Relaxed structures: La3CSb

Films of La3CSb with (10-10) faces were cut to different thicknesses. Each has the bulk's composition, and bare surfaces. Indices refer to the conventional cell of the ordered crystal (P63/mmc). The in-plane lattice was held at the bulk's, and all atoms relaxed.

La3CSb (P63/mmc), relaxed in r2SCAN+SOC:
{"group": "P6_3/mmc", "cell": {"a": 7.095, "c": 6.254}, "sites": [["C", "2a", 0, 0, 0], ["La", "6h", 0.1644, 0.3287, 0.25], ["Sb", "2d", "1/3", "2/3", 0.75]]}

The (10-10) surface of La3CSb (P63/mmc), 6.0 Å film, relaxed in r2SCAN:
10
Lattice="7.0946 0 0 0 6.2541 0 0 0 17.0293" pbc="T T F"
La 3.547 1.564 6.511
Sb 0 1.564 6.752
La 1.812 4.691 7.386
La 5.282 4.691 7.386
C 3.547 0 8.515
C 3.547 3.127 8.515
La 1.812 1.564 9.643
La 5.282 1.564 9.643
Sb 0 4.691 10.278
La 3.547 4.691 10.518

The (10-10) surface of La3CSb (P63/mmc), 6.0 Å film, relaxed in PBEsol:
10
Lattice="6.977 0 0 0 6.134 0 0 0 17.0293" pbc="T T F"
La 3.488 1.533 6.527
Sb 0 1.533 6.786
La 1.765 4.6 7.399
La 5.212 4.6 7.399
C 3.488 0 8.515
C 3.488 3.067 8.515
La 1.765 1.533 9.631
La 5.212 1.533 9.631
Sb 0 4.6 10.243
La 3.488 4.6 10.502

The (10-10) surface of La3CSb (P63/mmc), 6.0 Å film, relaxed in r2SCAN+SOC:
10
Lattice="7.0948 0 0 0 6.2536 0 0 0 17.0293" pbc="T T F"
La 3.547 1.563 6.511
Sb 0 1.563 6.752
La 1.812 4.69 7.387
La 5.282 4.69 7.387
C 3.547 0 8.515
C 3.547 3.127 8.515
La 1.812 1.563 9.643
La 5.282 1.563 9.643
Sb 0 4.69 10.278
La 3.547 4.69 10.518

The (10-10) surface of La3CSb (P63/mmc), 12.1 Å film, relaxed in r2SCAN:
20
Lattice="7.0946 0 0 0 6.2541 0 0 0 23.0733" pbc="T T F"
La 3.547 1.564 6.433
Sb 0 1.564 6.616
La 1.754 4.691 7.428
La 5.34 4.691 7.428
C 3.547 0.011 8.402
C 3.547 3.116 8.402
La 1.808 1.564 9.51
La 5.286 1.564 9.51
La 3.547 4.691 10.444
Sb 0 4.691 10.479
La 0 1.564 12.63
Sb 3.547 1.564 12.594
La 1.739 4.691 13.563
La 5.356 4.691 13.563
C 0 3.138 14.671
C 0 6.243 14.671
La 1.793 1.564 15.646
La 5.301 1.564 15.646
Sb 3.547 4.691 16.458
La 0 4.691 16.64

The (10-10) surface of La3CSb (P63/mmc), 12.1 Å film, relaxed in PBEsol:
20
Lattice="6.977 0 0 0 6.134 0 0 0 23.0733" pbc="T T F"
La 3.488 1.533 6.511
Sb 0 1.533 6.686
La 1.691 4.6 7.511
La 5.286 4.6 7.511
C 3.488 0.01 8.44
C 3.488 3.057 8.44
La 1.764 1.533 9.57
La 5.213 1.533 9.57
Sb 0 4.6 10.493
La 3.488 4.6 10.493
La 0 1.533 12.581
Sb 3.488 1.533 12.581
La 1.725 4.6 13.503
La 5.252 4.6 13.503
C 0 3.077 14.633
C 0 6.124 14.633
La 1.798 1.533 15.563
La 5.179 1.533 15.563
Sb 3.488 4.6 16.388
La 0 4.6 16.562

The (10-10) surface of La3CSb (P63/mmc), 12.1 Å film, relaxed in r2SCAN+SOC:
20
Lattice="7.0948 0 0 0 6.2536 0 0 0 23.0733" pbc="T T F"
La 3.547 1.563 6.434
Sb 0 1.563 6.617
La 1.755 4.69 7.427
La 5.34 4.69 7.427
C 3.547 0.011 8.402
C 3.547 3.116 8.402
La 1.809 1.563 9.511
La 5.286 1.563 9.511
La 3.547 4.69 10.444
Sb 0 4.69 10.478
La 0 1.563 12.629
Sb 3.547 1.563 12.595
La 1.739 4.69 13.562
La 5.356 4.69 13.562
C 0 3.138 14.671
C 0 6.243 14.671
La 1.792 1.563 15.646
La 5.303 1.563 15.646
Sb 3.547 4.69 16.456
La 0 4.69 16.639

The (10-10) surface of La3CSb (P63/mmc), 18.1 Å film, relaxed in r2SCAN:
30
Lattice="7.0946 0 0 0 6.2541 0 0 0 29.1173" pbc="T T F"
La 3.547 1.564 6.386
Sb 0 1.564 6.593
La 1.765 4.691 7.375
La 5.329 4.691 7.375
C 3.547 0.009 8.349
C 3.547 3.118 8.349
La 1.82 1.564 9.482
La 5.274 1.564 9.482
Sb 0 4.691 10.438
La 3.547 4.691 10.412
La 0 1.564 12.544
Sb 3.547 1.564 12.524
La 1.753 4.691 13.55
La 5.342 4.691 13.55
C 0 0 14.559
C 0 3.127 14.559
La 1.753 1.564 15.568
La 5.342 1.564 15.568
La 0 4.691 16.573
Sb 3.547 4.691 16.593
Sb 0 1.564 18.679
La 3.547 1.564 18.706
La 1.82 4.691 19.635
La 5.274 4.691 19.635
C 3.547 3.136 20.769
C 3.547 6.245 20.769
La 1.765 1.564 21.742
La 5.329 1.564 21.742
Sb 0 4.691 22.524
La 3.547 4.691 22.731

The (10-10) surface of La3CSb (P63/mmc), 18.1 Å film, relaxed in PBEsol:
30
Lattice="6.977 0 0 0 6.134 0 0 0 29.1173" pbc="T T F"
La 3.488 1.533 6.514
Sb 0 1.533 6.702
La 1.693 4.6 7.519
La 5.284 4.6 7.519
C 3.488 0.009 8.433
C 3.488 3.058 8.433
La 1.771 1.533 9.582
La 5.206 1.533 9.582
Sb 0 4.6 10.503
La 3.488 4.6 10.51
La 0 1.533 12.557
Sb 3.488 1.533 12.557
La 1.744 4.6 13.553
La 5.233 4.6 13.553
C 0 0 14.559
C 0 3.067 14.559
La 1.744 1.533 15.564
La 5.233 1.533 15.564
La 0 4.6 16.56
Sb 3.488 4.6 16.56
Sb 0 1.533 18.614
La 3.488 1.533 18.607
La 1.771 4.6 19.535
La 5.206 4.6 19.535
C 3.488 3.076 20.684
C 3.488 6.125 20.684
La 1.693 1.533 21.598
La 5.284 1.533 21.598
Sb 0 4.6 22.415
La 3.488 4.6 22.603

The (10-10) surface of La3CSb (P63/mmc), 18.1 Å film, relaxed in r2SCAN+SOC:
30
Lattice="7.0948 0 0 0 6.2536 0 0 0 29.1173" pbc="T T F"
La 3.547 1.563 6.386
Sb 0 1.563 6.592
La 1.766 4.69 7.374
La 5.329 4.69 7.374
C 3.547 0.009 8.349
C 3.547 3.118 8.349
La 1.82 1.563 9.481
La 5.275 1.563 9.481
Sb 0 4.69 10.438
La 3.547 4.69 10.411
La 0 1.563 12.545
Sb 3.547 1.563 12.523
La 1.753 4.69 13.55
La 5.342 4.69 13.55
C 0 0 14.559
C 0 3.127 14.559
La 1.753 1.563 15.568
La 5.342 1.563 15.568
La 0 4.69 16.572
Sb 3.547 4.69 16.594
Sb 0 1.563 18.679
La 3.547 1.563 18.706
La 1.82 4.69 19.636
La 5.275 4.69 19.636
C 3.547 3.136 20.769
C 3.547 6.245 20.769
La 1.766 1.563 21.743
La 5.329 1.563 21.743
Sb 0 4.69 22.525
La 3.547 4.69 22.732
